MnCo2Ni9 (P4/mmm)

The starting structure is a calculated one from the Alexandria database (agm005865487).

Method
Our DFT code relaxed the cell in PBEsol, with our DFT code's soft PAW datasets, plane waves to 420 eV, Gaussian smearing of 0.1 eV. That geometry also served for LDA+SOC (VASP). A copy was also relaxed with the hybrid HSE06 (our DFT code) and the machine-learned potential PET-OMat-S.

Computing times, on virtual CPUs of a shared AMD EPYC server
Method | k-points | One run
PBEsol (our DFT code) | 8×8×3 | 56 s on 1 CPU
LDA+SOC (VASP) | 8×8×3 | not given
r2SCAN (our DFT code) | 8×8×3 | 84 s on 1 CPU
TM (VASP) | 8×8×3 | not given
HSE06 (our DFT code) | 8×8×3 | 1.9 min on 12 CPUs
HSE03 (our DFT code) | 8×8×3 | 87 s on 12 CPUs
PET-OMat-S | n/a | under 1 s on 1 CPU
PBEsol+DMFT (w2dynamics) | 10×10×4 | not given
One run is the wall time to compute the 12-atom cell from scratch, at fixed geometry with those k-points, plus any analysis of its bands, orbitals and charges, which differs between methods. DMFT's k-points and times are for primitive cells, which can have fewer atoms, and one run covers its bands and all the iterations of its loop.

The formation energy's elemental references include antiferromagnetic fcc Mn. HSE06 tends to make a metal's bands too wide and its moments too large, so a GGA is often nearer to measurement. The density of states is a broadened average over interpolated bands, and can be 20% or more from the value at the Fermi level itself. The spins were started parallel, and another order may lie lower.

Structure
The crystal is tetragonal (P4/mmm). Its primitive cell in extended XYZ format, in Å:
12
Lattice="3.4748 0 0 0 3.4748 0 0 0 10.4977" pbc="T T T"
Mn 0 0 0
Co 0 0 3.514
Co 0 0 6.984
Ni 1.737 1.737 0
Ni 0 1.737 5.249
Ni 1.737 0 5.249
Ni 1.737 1.737 3.518
Ni 1.737 1.737 6.98
Ni 0 1.737 1.794
Ni 0 1.737 8.704
Ni 1.737 0 1.794
Ni 1.737 0 8.704

Properties
Property | PBEsol | HSE06 | LDA+SOC | PET-OMat-S
Formation energy (eV/atom) | −0.016 | −0.176 | n/a | −0.032
Spin moment per atom (μB) | 1.05 | 1.26 | 1.00 | n/a
Volume per atom (Å³) | 10.56 | 11.33 | n/a | 10.98
Bulk modulus (GPa) | 221 | n/a | n/a | 184
Density of states within 0.4 eV of E_F (states/eV per atom) | 1.24 | 0.29 | 1.39 | n/a
Shear modulus (GPa) | 109 | n/a | n/a | 92

It has no band gap in PBEsol, and the states at the Fermi level are mainly Ni d and Co d. It has none in HSE06 or HSE03 either. Dynamical mean-field theory (PBEsol+DMFT in w2dynamics; U = 7.3 eV and J = 0.88 eV on Co d; U = 6 eV and J = 0.76 eV on Mn d; U = 8.5 eV and J = 0.93 eV on Ni d) describes the paramagnet at 600 K. Such results depend on U and J. The paramagnet is a metal whose carriers scatter off the localised d electrons of Mn, so no mass enhancement is given. It has unscreened d moments of up to 3.4 μB.

Stability
At 0 K, PBEsol finds no imaginary vibration at the zone centre.